Relaxed structures: ThSn3

Superlattices of ThSn3 and ThBi3 were built with (111) interfaces. Each has n planes of Sn and then n of Bi, and n was varied. Each stands free: its atoms and lattice relaxed, so the two kinds of layer share one in-plane lattice. The two pure crystals are given unstrained, in the same structure.

Th2Sn3Bi3 (R-3m), 1 + 1 superlattice, relaxed in PBEsol:
{"group": "R-3m", "cell": {"a": 6.772, "c": 16.634}, "sites": [["Bi", "9e", 0, 0.5, 0], ["Sn", "9d", 0, 0.5, 0.5], ["Th", "3a", 0, 0, 0], ["Th", "3b", 0, 0, 0.5]]}

Th2Sn3Bi3 (R-3m), 2 + 2 superlattice, relaxed in r2SCAN:
{"group": "R-3m", "cell": {"a": 6.816, "c": 34.275}, "sites": [["Bi", "18h", 0.0035, 0.5017, 0.3764], ["Sn", "18h", 0.0019, 0.5009, 0.8723], ["Th", "6c", 0, 0, 0.1279], ["Th", "6c", 0, 0, 0.3849]]}

Th2Sn3Bi3 (R-3m), 2 + 2 superlattice, relaxed in PBEsol:
{"group": "R-3m", "cell": {"a": 6.741, "c": 33.645}, "sites": [["Bi", "18h", 0.0029, 0.5014, 0.8763], ["Sn", "18h", 0.001, 0.5005, 0.6271], ["Th", "6c", 0, 0, 0.118], ["Th", "6c", 0, 0, 0.372]]}

ThBi3 (Pm-3m), relaxed in r2SCAN:
{"group": "Pm-3m", "cell": {"a": 4.954}, "sites": [["Bi", "3c", 0, 0.5, 0.5], ["Th", "1a", 0, 0, 0]]}

ThBi3 (Pm-3m), relaxed in PBEsol:
{"group": "Pm-3m", "cell": {"a": 4.891}, "sites": [["Bi", "3c", 0, 0.5, 0.5], ["Th", "1a", 0, 0, 0]]}
